Crystal record: PtNi3HfSi (P3m1)

This crystal was derived from PtNi3GeSi (P3m1; itself made from Ni2Ge by substitution) by replacing Ge by Hf.

How was it computed?
Structure relaxed by PBEsol in the program VASP. Relaxed separately: the machine-learned potential SevenNet-l3i5.

Computing times, on virtual CPUs of a shared server
Method | k-points | One run
PBEsol (VASP) | 9×9×3 | 3.5 min on 4 CPUs
SevenNet-l3i5 | n/a | under 1 s on 1 CPU
One run is the wall time to compute the 12-atom cell from scratch, at fixed geometry with those k-points, plus any analysis of its bands, orbitals and charges, which differs between methods.

A machine-learned potential finds that this structure, once disturbed, distorts and gains at least 97 meV per atom. The density of states is a broadened average over interpolated bands, and can be 20% or more from the value at the Fermi level itself. The properties listed below are for a state with no moment on Ni.

What does the calculation predict?
Property | PBEsol | SevenNet-l3i5
Formation energy (eV/atom) | −0.481 | −0.524
Volume per atom (Å³) | 13.24 | 13.58
Density of states within 0.4 eV of E_F (states/eV per atom) | 0.66 | n/a

It has no band gap in PBEsol, and the states at the Fermi level are mainly Ni d.

What is known of its stability?
At 0 K, SevenNet-l3i5 finds it unstable, with imaginary vibration at the zone centre (down to 55i cm⁻¹).

Where are the atoms?
The crystal is trigonal, P3m1 (No. 156), with a = 4.205 Å, c = 10.376 Å. Its sites are Si 1a (0, 0, 0.8583), 1c (2/3, 1/3, 0.6223); Ni 1c (2/3, 1/3, 0.4039), 1b (1/3, 2/3, 0.9846), 1b (1/3, 2/3, 0.2638), 1a (0, 0, 0.6344), 1b (1/3, 2/3, 0.5078), 1b (1/3, 2/3, 0.7401); Hf 1a (0, 0, 0.3755), 1c (2/3, 1/3, 0.1579); Pt 1a (0, 0, 0.0918), 1c (2/3, 1/3, 0.8597).